Relaxed structures: ThPbI6

In ThPbI6, one I atom in 24 was replaced by Se, Br or Te. All runs used one cell of 32 atoms, in which the atoms and the lattice relaxed.

ThPbI6 (P-31c), relaxed in HSE06:
{"group": "P-31c", "cell": {"a": 7.798, "c": 14.256}, "sites": [["I", "12i", 0.0049, 0.348, 0.1274], ["Pb", "2b", 0, 0, 0], ["Th", "2c", "1/3", "2/3", 0.25]]}

ThPbI6 (P-31c), relaxed in PBEsol:
{"group": "P-31c", "cell": {"a": 7.601, "c": 13.972}, "sites": [["I", "12i", 0.0065, 0.3533, 0.1266], ["Pb", "2b", 0, 0, 0], ["Th", "2d", "1/3", "2/3", 0.75]]}

Se substituting for I in ThPbI6 (P-31c), 1 in 24, spin-polarized, relaxed in HSE06:
32
Lattice="7.8527 -0.0319 -0.0683 -3.9537 6.7673 0.007 -0.252 -0.1168 28.1277" pbc="T T T"
Pb -0.181 0.386 0.201
Se -1.491 2.606 1.478
I 2.691 0.13 1.726
I 2.408 4.603 1.752
Th -0.233 4.503 3.31
I 0.961 2.201 4.947
I 5.105 4.352 5.024
I 0.966 6.637 5.219
Pb 3.692 6.607 6.873
I 6.289 2.193 8.69
I 2.416 4.253 8.678
I -1.414 6.68 8.759
Th 3.777 2.132 10.443
I 5.011 -0.068 12.202
I 1.264 2.231 12.22
I 5.09 4.308 12.177
Pb -4.072 6.7 14.037
I 2.399 4.375 15.83
I -1.354 6.662 15.849
I -1.433 2.284 15.866
Th -0.118 4.458 17.58
I 5.063 -0.093 19.305
I 1.237 2.335 19.358
I -2.629 4.395 19.355
Pb -0.053 -0.037 21.127
I 2.669 -0.082 22.878
I -1.461 2.228 23.012
I 2.677 4.372 23.044
Th 3.872 2.079 24.694
I 1.273 2.176 26.292
I 0.982 6.484 26.315
I 5.227 3.898 26.828

Se substituting for I in ThPbI6 (P-31c), 1 in 24, spin-polarized, relaxed in PBEsol:
32
Lattice="7.6413 -0.019 -0.0636 -3.837 6.561 0.0015 -0.2328 -0.1288 27.6316" pbc="T T T"
Pb -0.159 0.343 0.236
Se 6.123 2.542 1.359
I 2.685 0.206 1.686
I 2.421 4.364 1.71
Th -0.209 4.345 3.253
I 1.084 2.131 4.909
I 4.944 4.126 4.956
I 0.941 6.509 5.116
Pb 3.64 6.415 6.744
I 6.197 2.182 8.537
I 2.294 4.132 8.517
I -1.31 6.379 8.585
Th 3.694 2.06 10.257
I 1.197 2.223 12.009
I -2.573 4.192 12.042
I 1.013 6.4 12.001
Pb -3.944 6.481 13.778
I 2.568 -0.017 15.547
I 6.166 2.178 15.508
I 2.398 4.172 15.546
Th -0.108 4.32 17.263
I 4.877 0.004 18.973
I 1.289 2.256 19.032
I -2.607 4.196 19.01
Pb -0.076 -0.034 20.751
I -1.214 6.4 22.456
I -1.384 2.246 22.593
I 2.496 4.25 22.609
Th 3.753 2.015 24.249
I 1.178 2.141 25.833
I 0.941 6.237 25.87
I -2.532 3.861 26.427

Se substituting for I in ThPbI6 (P-31c), 1 in 24, spin-polarized, relaxed in r2SCAN:
32
Lattice="7.7882 -0.0247 -0.0643 -3.9153 6.7034 0.0075 -0.235 -0.1052 28.2135" pbc="T T T"
Pb -0.176 0.369 0.229
Se -1.508 2.59 1.497
I 2.701 0.161 1.726
I 2.427 4.505 1.751
Th -0.216 4.454 3.334
I 1.035 2.181 4.997
I 5.052 4.28 5.06
I 0.975 6.624 5.223
Pb 3.689 6.558 6.904
I 6.278 2.203 8.726
I 2.371 4.233 8.712
I -1.373 6.58 8.785
Th 3.755 2.118 10.483
I 5.101 4.281 12.225
I 1.23 2.244 12.259
I 1.049 6.599 12.255
Pb -4.026 6.64 14.083
I 2.596 -0.051 15.887
I -1.453 2.263 15.91
I 2.422 4.312 15.881
Th -0.106 4.425 17.634
I 5.013 -0.036 19.364
I 1.274 2.309 19.416
I -2.628 4.337 19.41
Pb -0.055 -0.027 21.193
I -1.253 6.595 22.955
I -1.419 2.26 23.07
I 2.597 4.341 23.082
Th 3.841 2.08 24.761
I 1.24 2.167 26.376
I 0.996 6.423 26.4
I -2.592 3.964 26.947

Br substituting for I in ThPbI6 (P-31c), 1 in 24, relaxed in HSE06:
32
Lattice="7.8001 -0.0011 -0.0009 -3.901 6.7327 -0.0198 -0.0035 -0.0858 28.4401" pbc="T T T"
Pb 7.797 0.002 0.043
Br -1.112 2.412 1.834
I 2.568 4.398 1.796
I -1.189 6.673 1.772
Th -0.015 4.396 3.485
I -2.526 4.344 5.247
I 1.2 6.64 5.229
I 1.32 2.283 5.272
Pb 3.875 6.666 7.037
I 6.416 2.246 8.893
I 2.569 4.332 8.891
I -1.219 6.7 8.873
Th 3.889 2.18 10.632
I 5.093 -0.027 12.398
I 1.369 2.258 12.39
I 5.213 4.332 12.384
Pb 3.889 6.681 14.177
I -1.332 2.296 16.029
I 2.511 4.379 16.025
I -1.219 6.662 16.014
Th -0.014 4.453 17.763
I 5.091 -0.06 19.534
I 1.307 2.312 19.531
I -2.536 4.389 19.519
Pb -0.016 -0.028 21.337
I 2.687 -0.01 23.156
I 6.406 2.287 23.17
I 2.572 4.364 23.167
Th 3.878 2.203 24.906
I 1.358 2.252 26.646
I 5.096 -0.001 26.656
I 5.205 4.361 26.684

Br substituting for I in ThPbI6 (P-31c), 1 in 24, relaxed in PBEsol:
32
Lattice="7.5972 -0.0023 -0.0005 -3.8006 6.5616 -0.0211 -0.002 -0.09 27.884" pbc="T T T"
Pb -0.019 0.037 0.06
I 2.687 0.015 1.746
Br -1.184 2.332 1.774
I 2.555 4.216 1.757
Th -0.015 4.281 3.411
I 1.13 6.531 5.139
I 1.367 2.212 5.171
I 5.092 4.157 5.157
Pb 3.781 6.49 6.904
I -1.298 2.253 8.707
I 2.421 4.226 8.703
I -1.152 6.45 8.685
Th 3.79 2.122 10.425
I 1.125 6.456 12.146
I 1.286 2.266 12.156
I -2.434 4.228 12.151
Pb 3.788 6.507 13.905
I 2.648 0.001 15.709
I 6.215 2.224 15.701
I 2.495 4.195 15.698
Th -0.012 4.334 17.417
I 5.079 4.202 19.147
I 4.926 0.011 19.163
I 1.358 2.238 19.156
Pb -0.012 -0.032 20.928
I -1.307 2.294 22.705
I 2.421 4.251 22.695
I -1.147 6.475 22.674
Th 3.782 2.149 24.423
I 4.937 -0.086 26.139
I 1.271 2.258 26.135
I -2.456 4.264 26.168

Br substituting for I in ThPbI6 (P-31c), 1 in 24, relaxed in r2SCAN:
32
Lattice="7.7397 -0.0022 0.0001 -3.8718 6.6838 -0.022 0.0004 -0.0922 28.4774" pbc="T T T"
Pb -0.011 0.027 0.058
Br -1.158 2.379 1.83
I 2.577 4.332 1.792
I -1.159 6.661 1.768
Th -0.012 4.361 3.483
I 1.184 6.622 5.232
I 1.346 2.248 5.269
I 5.208 4.277 5.251
Pb 3.85 6.609 7.046
I 6.395 2.251 8.898
I 2.513 4.304 8.894
I -1.196 6.609 8.876
Th 3.861 2.16 10.645
I 1.332 2.264 12.406
I 5.212 4.306 12.4
I 1.173 6.616 12.394
Pb 3.86 6.628 14.198
I 6.381 2.264 16.045
I 2.52 4.314 16.041
I 2.674 -0.039 16.053
Th -0.012 4.415 17.788
I 5.197 4.322 19.548
I 5.045 -0.028 19.565
I 1.337 2.279 19.558
Pb -0.011 -0.032 21.373
I 2.679 -0.05 23.191
I -1.353 2.296 23.199
I 2.516 4.335 23.193
Th 3.853 2.187 24.945
I 5.055 -0.042 26.696
I 1.318 2.261 26.685
I -2.54 4.337 26.727

Te substituting for I in ThPbI6 (P-31c), 1 in 24, spin-polarized, relaxed in HSE06:
32
Lattice="7.849 -0.0079 -0.0356 -3.9314 6.7767 0.0187 -0.1308 0.0043 28.2783" pbc="T T T"
Pb 7.701 0.22 0.033
Te 6.277 2.46 1.599
I 2.662 0.019 1.741
I 2.457 4.554 1.779
Th -0.081 4.596 3.48
I 1.142 2.297 5.095
I 5.087 0.036 5.214
I -2.601 4.492 5.246
Pb 3.836 6.76 7.05
I 2.659 0.041 8.82
I 6.389 2.323 8.821
I 2.519 4.387 8.799
Th 3.865 2.255 10.571
I 5.086 0.04 12.304
I 1.341 2.316 12.315
I 5.174 4.427 12.295
Pb -0.052 0.009 14.15
I -1.367 2.366 15.945
I 2.471 4.464 15.93
I -1.271 6.741 15.948
Th -0.048 4.525 17.693
I 1.284 2.377 19.435
I -2.572 4.455 19.435
I 1.167 6.737 19.427
Pb -0.017 0.004 21.238
I 6.416 2.275 23.029
I -1.26 6.766 23.037
I 2.658 4.425 23.085
Th 3.899 2.192 24.793
I 1.313 2.31 26.432
I 1.064 6.628 26.453
I 5.236 4.086 26.794

Te substituting for I in ThPbI6 (P-31c), 1 in 24, spin-polarized, relaxed in PBEsol:
32
Lattice="7.6515 -0.0081 -0.0416 -3.8328 6.5853 0.0227 -0.152 0.0083 27.6826" pbc="T T T"
Pb 7.501 0.181 0.077
Te 6.016 2.397 1.545
I 2.622 0.125 1.699
I 2.423 4.31 1.707
Th -0.102 4.445 3.389
I 4.965 0.148 5.006
I 1.237 2.267 5.047
I 5.051 4.296 5.094
Pb 7.563 0.01 6.843
I 2.365 4.288 8.599
I -1.2 6.552 8.607
I -1.381 2.348 8.657
Th 3.755 2.195 10.325
I 1.246 2.316 12.052
I -2.529 4.316 12.085
I 1.074 6.542 12.064
Pb -0.069 0.008 13.83
I 2.608 0.055 15.579
I 6.214 2.283 15.563
I 2.439 4.273 15.589
Th -0.068 4.405 17.316
I 4.909 0.056 19.012
I -2.575 4.272 19.044
I 1.322 2.318 19.051
Pb -0.047 0.014 20.782
I -1.206 6.496 22.534
I -1.359 2.301 22.598
I 2.499 4.318 22.613
Th 3.784 2.108 24.278
I 1.222 2.265 25.885
I 0.97 6.349 25.924
I 5.158 3.936 26.34

Te substituting for I in ThPbI6 (P-31c), 1 in 24, spin-polarized, relaxed in r2SCAN:
32
Lattice="7.7891 -0.0061 -0.0336 -3.8999 6.7167 0.0229 -0.1219 0.0259 28.3436" pbc="T T T"
Pb 7.644 0.195 0.051
Te 6.205 2.425 1.631
I 2.649 0.055 1.751
I 2.46 4.461 1.777
Th -0.075 4.549 3.5
I 5.067 0.097 5.19
I 1.217 2.303 5.162
I 5.187 4.426 5.238
Pb 7.72 0.007 7.047
I 2.66 0.013 8.833
I 6.376 2.347 8.847
I 2.47 4.379 8.829
Th 3.84 2.248 10.597
I 5.039 0.009 12.335
I 1.306 2.334 12.345
I -2.609 4.412 12.368
Pb -0.051 0.018 14.181
I 2.653 0.019 15.961
I -1.395 2.347 15.981
I 2.483 4.406 15.97
Th -0.048 4.498 17.735
I 5.047 0.015 19.454
I 1.313 2.355 19.481
I -2.581 4.403 19.481
Pb -3.924 6.733 21.309
I -1.392 2.313 23.114
I 2.581 4.401 23.124
I -1.24 6.682 23.092
Th 3.869 2.189 24.845
I 1.285 2.312 26.501
I 1.057 6.559 26.522
I 5.223 4.11 26.837
